Crystal record: Sr2Mg3AsP7 (Cm)

This crystal was built from Ca5P8 (C2/m) by replacing 12.5% of the P by As in an ordered pattern, then replacing Ca by Sr, then replacing 60% of the Sr by Mg in an ordered pattern.

r2SCAN: meta-GGA DFT (our DFT code), gave the structure
HSE06: hybrid DFT (VASP), at the r2SCAN geometry
PBEsol: plane-wave DFT (our DFT code), relaxed for itself

Computing times, on virtual CPUs of a shared AMD EPYC server
Method | k-points | One run
r2SCAN (our DFT code) | 5×5×4 | 2.3 min on 1 CPU
PBEsol (our DFT code) | 5×5×4 | 63 s on 1 CPU
HSE06 (VASP) | 3×3×2 | not given
DSH (VASP) | 3×3×2 | not given
One run is the wall time to compute the 13-atom cell from scratch, at fixed geometry with those k-points, plus any analysis of its bands, orbitals and charges, which differs between methods. One run of DSH (VASP) leaves out the run for its permittivity.

The formation energy's elemental references include orthorhombic P.

Band gap (eV): r2SCAN gives 1.15, HSE06 gives 1.52, PBEsol gives 0.67
Formation energy (eV/atom): r2SCAN gives −0.706, PBEsol gives −0.603
Volume per atom (Å³): r2SCAN gives 21.51, PBEsol gives 20.91
Mean static permittivity: r2SCAN gives 22.7

In r2SCAN the gap is indirect; the valence edge is mainly P p and As p. r2SCAN+D4 in our DFT code has no result, as its dispersion term jumps near this geometry.

At 0 K, r2SCAN finds no imaginary vibration at the zone centre. Its r2SCAN energy of mixing from Sr5AsP7 and Mg5AsP7 in the Cm structure is +19 meV/atom.

data_Sr2Mg3AsP7
_symmetry_space_group_name_H-M 'Cm'
_symmetry_Int_Tables_number 8
_cell_length_a 6.668
_cell_length_b 11.815
_cell_length_c 7.525
_cell_angle_alpha 90
_cell_angle_beta 109.33
_cell_angle_gamma 90
loop_
_atom_site_label
_atom_site_fract_x
_atom_site_fract_y
_atom_site_fract_z
As1 0.7573 0 0.2803
P1 0.2594 0 0.7195
P2 0.5523 0 0.6552
P3 0.4391 0 0.3389
P4 0.2465 0.1497 0.2678
P5 0.2504 0.3512 0.7297
Mg1 0.9911 0 0.0034
Sr1 0.496 0.1756 0.9979
Mg2 0.0075 0.1647 0.506